Relaxed structures: InSnI3

Films of InSnI3 with (110) faces were cut to different thicknesses. Each has the bulk's composition, and bare surfaces. Indices refer to the conventional cell of the ordered crystal (C2/m). The in-plane lattice was held at the bulk's, and all atoms relaxed.

The (110) surface of InSnI3 (C2/m), 4.3 Å film, relaxed in HSE06:
10
Lattice="12.6893 -0.2538 0 -1.9806 7.8162 0 0 0 16.3526" pbc="T T F"
I 6.344 3.035 6.275
I 2.479 0.889 6.357
Sn 9.077 2.978 7.392
In 5.437 -0.01 7.458
I 9.088 0.194 8.01
I 1.677 4.575 8.343
In 5.328 4.778 8.895
Sn 1.688 1.791 8.961
I 8.287 3.879 9.996
I 4.422 1.733 10.077

The (110) surface of InSnI3 (C2/m), 4.3 Å film, relaxed in PBEsol:
10
Lattice="11.9771 -0.0003 0 -1.7204 7.5428 0 0 0 16.3526" pbc="T T F"
I 5.965 3.027 6.297
I 2.296 0.891 6.384
Sn 8.7 2.992 7.383
In 5.198 0.023 7.529
I 8.703 0.229 8.093
I 1.554 4.605 8.259
In 5.058 4.811 8.823
Sn 1.557 1.842 8.97
I 7.961 3.943 9.969
I 4.292 1.807 10.056

The (110) surface of InSnI3 (C2/m), 4.3 Å film, relaxed in r2SCAN:
10
Lattice="12.291 0.0922 0 -1.7073 7.7191 0 0 0 16.3526" pbc="T T F"
I 2.351 0.986 6.346
I 6.146 3.24 6.328
In 5.326 0.11 7.38
Sn 8.921 3.14 7.378
I 8.923 0.354 8.014
I 1.64 4.68 8.338
Sn 1.641 1.894 8.975
In 5.237 4.924 8.972
I 4.417 1.794 10.025
I 8.212 4.049 10.007

The (110) surface of InSnI3 (C2/m), 12.9 Å film, relaxed in HSE06:
30
Lattice="12.6893 -0.2538 0 -1.9806 7.8162 0 0 0 24.9776" pbc="T T F"
I 2.333 0.93 6.507
I 6.871 1.43 6.563
Sn 9.362 2.772 7.154
I 0.1 4.486 7.379
In 5.581 6.346 8.076
In 2.181 6.784 8.072
I 10.576 0.43 8.455
Sn 1.198 2.189 8.913
I 8.439 3.988 9.622
I 3.684 3.641 9.675
I 0.459 7.261 10.837
I 7.005 -0.129 10.959
Sn 9.553 1.363 11.525
I -0.003 3.039 12.17
In 6.247 4.63 12.511
In 2.595 5.161 12.466
I 8.845 6.752 12.808
Sn 1.269 0.612 13.453
I 3.817 2.104 14.019
I 8.382 2.53 14.141
I 5.157 6.15 15.303
I 0.403 5.803 15.355
Sn 7.644 7.602 16.064
I 0.246 1.545 16.523
In 6.66 3.006 16.905
In 3.261 3.444 16.902
I 8.742 5.305 17.598
Sn -0.52 7.019 17.823
I 3.951 0.545 18.414
I 8.489 1.044 18.47

The (110) surface of InSnI3 (C2/m), 12.9 Å film, relaxed in PBEsol:
30
Lattice="11.9771 -0.0003 0 -1.7204 7.5428 0 0 0 24.9776" pbc="T T F"
I 2.21 0.917 6.57
I 6.387 1.516 6.864
Sn 8.915 2.833 7.302
I 0.032 4.428 7.531
In 5.427 6.123 8.232
In 2.248 6.544 8.159
I 10.136 0.483 8.596
Sn 1.15 2.109 9.054
I 3.709 3.5 9.765
I 8.092 4.083 9.809
I 0.528 7.014 10.821
I 6.485 0.012 10.977
Sn 9.083 1.479 11.512
I -0.066 3.08 12.082
In 5.908 4.641 12.521
In 2.629 5.027 12.457
I 8.603 6.588 12.896
Sn 1.174 0.645 13.466
I 3.772 2.113 14
I 8.008 2.654 14.156
I 0.444 5.584 15.168
I 4.828 6.167 15.213
Sn 9.107 0.016 15.923
I 0.121 1.642 16.382
In 3.11 3.545 16.746
In 6.288 3.124 16.818
I 8.504 5.239 17.447
Sn -0.378 6.835 17.675
I 3.87 0.609 18.114
I 8.047 1.208 18.408

The (110) surface of InSnI3 (C2/m), 12.9 Å film, relaxed in r2SCAN:
30
Lattice="12.291 0.0922 0 -1.7073 7.7191 0 0 0 24.9776" pbc="T T F"
I 2.246 1.027 6.476
I 6.564 1.685 6.666
Sn 9.093 2.983 7.148
I 0.123 4.616 7.415
In 5.539 6.468 8.086
In 2.278 6.776 8.085
I 10.337 0.638 8.438
Sn 1.188 2.278 8.934
I 3.747 3.624 9.668
I 8.305 4.229 9.656
I 0.614 7.227 10.823
I 6.705 0.142 10.928
Sn 9.299 1.561 11.486
I 0.001 3.144 12.167
In 2.699 5.095 12.427
In 6.136 4.882 12.551
I 8.834 6.833 12.81
Sn 1.243 0.697 13.492
I 3.837 2.116 14.05
I 8.221 2.75 14.154
I 0.53 5.747 15.322
I 5.087 6.353 15.309
Sn 7.647 7.698 16.043
I 0.205 1.62 16.539
In 6.557 3.201 16.893
In 3.296 3.509 16.891
I 8.712 5.361 17.563
Sn -0.259 6.994 17.83
I 3.978 0.572 18.311
I 8.296 1.23 18.501

The (110) surface of InSnI3 (C2/m), 17.2 Å film, relaxed in HSE06:
40
Lattice="12.6893 -0.2538 0 -1.9806 7.8162 0 0 0 29.29" pbc="T T F"
I 2.309 0.952 6.418
I 6.815 1.558 6.561
Sn 9.34 2.847 7.129
I 0.074 4.499 7.284
In 5.482 6.412 7.909
In 2.133 6.792 7.998
I 10.564 0.441 8.243
Sn 1.171 2.191 8.826
I 3.646 3.67 9.594
I 8.492 3.963 9.707
I 0.45 7.294 10.699
I 5.023 7.652 10.846
Sn 9.535 1.361 11.43
I -0.057 3.064 12.1
In 6.121 4.586 12.41
In 2.492 5.23 12.355
I 8.763 6.744 13.012
Sn 1.257 0.7 13.449
I 8.347 2.475 13.944
I 3.734 2.234 14.011
I 0.523 5.919 15.346
I 5.136 6.16 15.279
Sn 9.594 -0.123 15.841
I 0.107 1.65 16.278
In 6.378 3.164 16.935
In 2.749 3.808 16.88
I 8.927 5.33 17.19
Sn -0.665 7.032 17.86
I 3.847 0.742 18.444
I 8.42 1.1 18.591
I 0.378 4.43 19.583
I 5.224 4.724 19.696
Sn 7.7 6.203 20.464
I 0.287 0.137 21.047
In 6.737 1.602 21.292
In 3.388 1.982 21.381
I 8.796 3.895 22.006
Sn -0.47 5.547 22.161
I 2.055 6.835 22.729
I 6.561 7.442 22.872

The (110) surface of InSnI3 (C2/m), 17.2 Å film, relaxed in PBEsol:
40
Lattice="11.9771 -0.0003 0 -1.7204 7.5428 0 0 0 29.29" pbc="T T F"
I 2.188 0.936 6.551
I 6.338 1.582 6.904
Sn 8.867 2.899 7.326
I 0.009 4.437 7.489
In 2.207 6.553 8.147
In 5.377 6.166 8.208
I 10.112 0.52 8.516
Sn 1.121 2.12 9.034
I 3.676 3.526 9.753
I 8.081 4.104 9.887
I 0.483 7.02 10.774
I 6.468 0.016 10.975
Sn 9.067 1.5 11.49
I -0.093 3.093 12.071
In 2.533 5.055 12.442
In 5.788 4.621 12.496
I 8.529 6.587 13.027
Sn 1.17 0.673 13.497
I 3.715 2.149 14.004
I 7.967 2.619 14.086
I 0.569 5.694 15.204
I 4.821 6.164 15.286
Sn 9.087 0.098 15.793
I 0.007 1.726 16.263
In 6.004 3.258 16.848
In 2.749 3.693 16.794
I 8.63 5.22 17.219
Sn -0.53 6.814 17.8
I 3.789 0.754 18.315
I 8.054 1.293 18.516
I 0.456 4.209 19.403
I 4.86 4.787 19.537
Sn 7.416 6.193 20.256
I 0.145 0.251 20.774
In 6.329 1.76 21.143
In 3.159 2.147 21.082
I 8.527 3.876 21.801
Sn -0.33 5.414 21.964
I 2.198 6.731 22.386
I 6.348 7.377 22.739

The (110) surface of InSnI3 (C2/m), 17.2 Å film, relaxed in r2SCAN:
40
Lattice="12.291 0.0922 0 -1.7073 7.7191 0 0 0 29.29" pbc="T T F"
I 2.234 1.052 6.387
I 6.504 1.774 6.651
Sn 9.031 3.082 7.116
I 0.101 4.619 7.279
In 5.481 6.512 7.939
In 2.242 6.769 7.995
I 10.324 0.69 8.197
Sn 1.15 2.285 8.829
I 3.699 3.664 9.597
I 8.306 4.221 9.738
I 0.578 7.232 10.662
I 6.708 0.128 10.813
Sn 9.281 1.591 11.399
I -0.034 3.18 12.113
In 2.587 5.167 12.309
In 5.986 4.88 12.48
I 8.733 6.835 13.017
Sn 1.235 0.766 13.469
I 8.158 2.707 13.94
I 3.788 2.177 13.968
I 0.667 5.881 15.35
I 5.036 6.411 15.322
Sn 9.296 0.103 15.821
I 0.092 1.753 16.273
In 2.839 3.708 16.81
In 6.237 3.421 16.981
I 8.859 5.408 17.177
Sn -0.456 6.997 17.891
I 3.824 0.741 18.477
I 8.246 1.356 18.628
I 0.519 4.368 19.552
I 5.126 4.924 19.693
Sn 7.674 6.303 20.461
I 0.208 0.179 21.093
In 6.582 1.819 21.295
In 3.343 2.076 21.351
I 8.723 3.969 22.011
Sn -0.206 5.506 22.174
I 2.32 6.814 22.639
I 6.59 7.536 22.903
